Relaxed structures: MgVCrO4

One point defect at a time was put into MgVCrO4: Mg vacancy; Cr-on-V antisite. The perfect cell has 28 atoms. Its lattice was held, and the atoms relaxed.

A neutral Mg vacancy in MgVCrO4 (Imma), 28-atom cell, spin-polarized, relaxed in PBEsol (VASP):
27
Lattice="0 -5.8086 0 -5.9624 0 0 0 0 -8.2896" pbc="T T T"
V -0.002 -5.796 -8.21
V -0.002 -2.92 -8.209
O -4.603 -1.453 -8.23
O -1.364 -1.453 -8.23
Mg -2.983 -4.357 -7.243
O -0.003 -2.723 -6.356
O -0.003 -0.183 -6.356
Cr -4.486 -1.453 -6.224
Cr -1.481 -1.452 -6.224
O -2.984 -2.763 -6.14
O -2.984 -0.143 -6.141
V -2.984 -5.736 -4.185
V -2.984 -2.983 -4.185
O -4.3 -1.455 -4.231
O -1.668 -1.454 -4.231
O -4.276 -4.359 -4.031
O -1.692 -4.358 -4.031
Mg -0.003 -1.454 -3.188
O -2.984 -5.664 -2.155
O -2.984 -3.051 -2.155
Cr -4.481 -4.358 -2.081
Cr -1.486 -4.358 -2.081
O -0.003 -5.684 -1.97
O -0.003 -3.032 -1.969
Mg -2.983 -1.453 -1.051
O -4.605 -4.357 -0.084
O -1.363 -4.357 -0.084

A neutral Cr-on-V antisite in MgVCrO4 (Imma), 28-atom cell, spin-polarized, relaxed in PBEsol (VASP):
{"group": "P2/m", "cell": {"a": 5.809, "b": 5.962, "c": 8.29, "beta": 90.0}, "sites": [["Cr", "1a", 0, 0, 0], ["Cr", "4o", 0.2518, 0.2502, 0.75], ["Mg", "2m", 0.2484, 0, 0.3767], ["Mg", "2n", 0.2475, 0.5, 0.1215], ["O", "2m", 0.0246, 0, 0.761], ["O", "2m", 0.476, 0, 0.7554], ["O", "2n", 0.0255, 0.5, 0.743], ["O", "2n", 0.4768, 0.5, 0.7446], ["O", "4o", 0.2488, 0.2272, 0.9899], ["O", "4o", 0.2495, 0.2705, 0.5096], ["V", "1d", 0.5, 0, 0], ["V", "1f", 0, 0.5, 0.5], ["V", "1h", 0.5, 0.5, 0.5]]}
